Relaxed structures: TaS2

In TaS2, one Ta atom in 8 was replaced by Mg, Mn or Sn. All runs used one cell of 24 atoms, in which the atoms and the lattice relaxed.

Mg substituting for Ta in TaS2 (R-3m), 1 in 8, relaxed in r2SCAN+rVV10:
{"group": "R3m", "cell": {"a": 6.831, "c": 35.683}, "sites": [["Mg", "3a", 0, 0, 0.5825], ["S", "3a", 0, 0, 0.1263], ["S", "3a", 0, 0, 0.2908], ["S", "3a", 0, 0, 0.709], ["S", "3a", 0, 0, 0.8737], ["S", "9b", 0.0082, 0.5041, 0.8747], ["S", "9b", 0.1667, 0.3334, 0.4597], ["S", "9b", 0.1667, 0.3335, 0.0424], ["S", "9b", 0.1711, 0.3422, 0.6233], ["Ta", "3a", 0, 0, 0.4179], ["Ta", "9b", 0, 0.5, 0.5823], ["Ta", "9b", 0.1668, 0.3336, 0.751]]}

Mg substituting for Ta in TaS2 (R-3m), 1 in 8, relaxed in rVV10:
{"group": "R3m", "cell": {"a": 6.912, "c": 35.648}, "sites": [["Mg", "3a", 0, 0, 0.5825], ["S", "3a", 0, 0, 0.1269], ["S", "3a", 0, 0, 0.2914], ["S", "3a", 0, 0, 0.7084], ["S", "3a", 0, 0, 0.8731], ["S", "9b", 0.0077, 0.5038, 0.8742], ["S", "9b", 0.1667, 0.3335, 0.4603], ["S", "9b", 0.1668, 0.3335, 0.0418], ["S", "9b", 0.1709, 0.3417, 0.6238], ["Ta", "3a", 0, 0, 0.4179], ["Ta", "9b", 0, 0.5, 0.5823], ["Ta", "9b", 0.1668, 0.3337, 0.7509]]}

Mn substituting for Ta in TaS2 (R-3m), 1 in 8, spin-polarized, relaxed in r2SCAN+rVV10:
{"group": "R3m", "cell": {"a": 6.79, "c": 35.737}, "sites": [["Mn", "3a", 0, 0, 0.4174], ["S", "3a", 0, 0, 0.1263], ["S", "3a", 0, 0, 0.2913], ["S", "3a", 0, 0, 0.7089], ["S", "3a", 0, 0, 0.8736], ["S", "9b", 0, 0.5, 0.2913], ["S", "9b", 0, 0.5, 0.8736], ["S", "9b", 0.0008, 0.5004, 0.7101], ["S", "9b", 0.1667, 0.3335, 0.4583], ["Ta", "3a", 0, 0, 0.5823], ["Ta", "9b", 0, 0.5, 0.4176], ["Ta", "9b", 0.0002, 0.5001, 0.5825]]}

Mn substituting for Ta in TaS2 (R-3m), 1 in 8, spin-polarized, relaxed in rVV10:
{"group": "R3m", "cell": {"a": 6.796, "c": 35.917}, "sites": [["Mn", "3a", 0, 0, 0.5823], ["S", "3a", 0, 0, 0.1274], ["S", "3a", 0, 0, 0.2919], ["S", "3a", 0, 0, 0.7079], ["S", "3a", 0, 0, 0.8729], ["S", "9b", 0.0003, 0.5002, 0.1272], ["S", "9b", 0.0005, 0.5002, 0.7079], ["S", "9b", 0.0129, 0.5064, 0.2901], ["S", "9b", 0.1727, 0.3453, 0.2082], ["Ta", "3a", 0, 0, 0.4175], ["Ta", "9b", 0.0001, 0.5001, 0.5825], ["Ta", "9b", 0.0003, 0.5001, 0.4176]]}

Sn substituting for Ta in TaS2 (R-3m), 1 in 8, relaxed in r2SCAN+rVV10:
{"group": "R3m", "cell": {"a": 6.89, "c": 35.739}, "sites": [["S", "3a", 0, 0, 0.1257], ["S", "3a", 0, 0, 0.2904], ["S", "3a", 0, 0, 0.7092], ["S", "3a", 0, 0, 0.8745], ["S", "9b", 0, 0.5, 0.1257], ["S", "9b", 0, 0.5, 0.7093], ["S", "9b", 0.0114, 0.5057, 0.8742], ["S", "9b", 0.1728, 0.3456, 0.6242], ["Sn", "3a", 0, 0, 0.5828], ["Ta", "3a", 0, 0, 0.4176], ["Ta", "9b", 0.0001, 0.5001, 0.4175], ["Ta", "9b", 0.1667, 0.3334, 0.9157]]}

Sn substituting for Ta in TaS2 (R-3m), 1 in 8, relaxed in rVV10:
{"group": "R3m", "cell": {"a": 7.009, "c": 35.526}, "sites": [["S", "3a", 0, 0, 0.1264], ["S", "3a", 0, 0, 0.2914], ["S", "3a", 0, 0, 0.709], ["S", "3a", 0, 0, 0.8737], ["S", "9b", 0, 0.5, 0.8736], ["S", "9b", 0.0002, 0.5001, 0.2911], ["S", "9b", 0.0179, 0.5089, 0.7087], ["S", "9b", 0.1749, 0.3498, 0.4597], ["Sn", "3a", 0, 0, 0.4171], ["Ta", "3a", 0, 0, 0.5823], ["Ta", "9b", 0.0002, 0.5001, 0.4177], ["Ta", "9b", 0.1668, 0.3335, 0.9158]]}
